TiMnGa (I4mm)

TiMnGa was modelled from VMnGa (I4mm) by replacing V by Ti.

Our DFT code relaxed the cell in PBEsol, with our DFT code's soft PAW datasets, plane waves to 420 eV, Gaussian smearing of 0.1 eV. A copy was also relaxed with the hybrid HSE06 (our DFT code), the machine-learned potential PET-OMat-S and r2SCAN (VASP).

Computing times, on virtual CPUs of a shared AMD EPYC server
Method | k-points | One run
PBEsol (our DFT code) | 12×12×12 | 22 s on 1 CPU
r2SCAN (VASP) | 12×12×12 | not given
HSE06 (our DFT code) | 11×11×11 | 36 s on 4 CPUs
RPA@r2SCAN (VASP) | n/a | not given
PET-OMat-S | n/a | under 1 s on 1 CPU
One run is the wall time to compute the 3-atom cell from scratch, at fixed geometry with those k-points, plus any analysis of its bands, orbitals and charges, which differs between methods. The RPA's time for a cell covers about twenty starts of its program, on the primitive cell and several k-meshes, which count as one run.

The properties listed below are for a state with no moment on Mn. The formation energy's elemental references include antiferromagnetic fcc Mn.

The crystal is tetragonal (I4mm). Its primitive cell in extended XYZ format, in Å:
3
Lattice="0 3.083 0 0 0 3.083 4.1864 1.5415 -1.5415" pbc="T T T"
Ti 4.167 1.542 1.542
Mn 1.201 1.542 1.542
Ga 2.59 3.083 0

At 0 K, PBEsol finds no imaginary vibration at the zone centre. The RPA's numerical error is about 5 meV per atom in a crystal with a clear gap and 15 in one without, or at times three times that, so it doesn't resolve smaller differences. Its formation energies count from magnetic elements whose own energies can be 0.1 to 0.2 eV per atom off. In RPA@r2SCAN (VASP), at the PBEsol geometry and so with some strain energy, this crystal's formation energy from the elements is −0.369 eV/atom.

Property | PBEsol | HSE06 | PET-OMat-S | r2SCAN
Band gap (eV) | 0.15 | 0.31 | n/a | 0.19
Formation energy (eV/atom) | −0.389 | 0.151 | −0.355 | −0.242
Volume per atom (Å³) | 13.26 | 13.47 | 13.84 | 13.53
Bulk modulus (GPa) | 173 | 168 | 151 | 170
Harmonic-mean electron mass (m_e) | n/a | 0.471 | n/a | n/a
Harmonic-mean hole mass (m_e) | n/a | 1.59 | n/a | n/a
Shear modulus (GPa) | 92 | 102 | 72 | 92
Debye temperature from elasticity (K) | 500 | 527 | 448 | 502
Highest TO phonon at Γ (cm⁻¹) | 327 | 346 | 317 | 329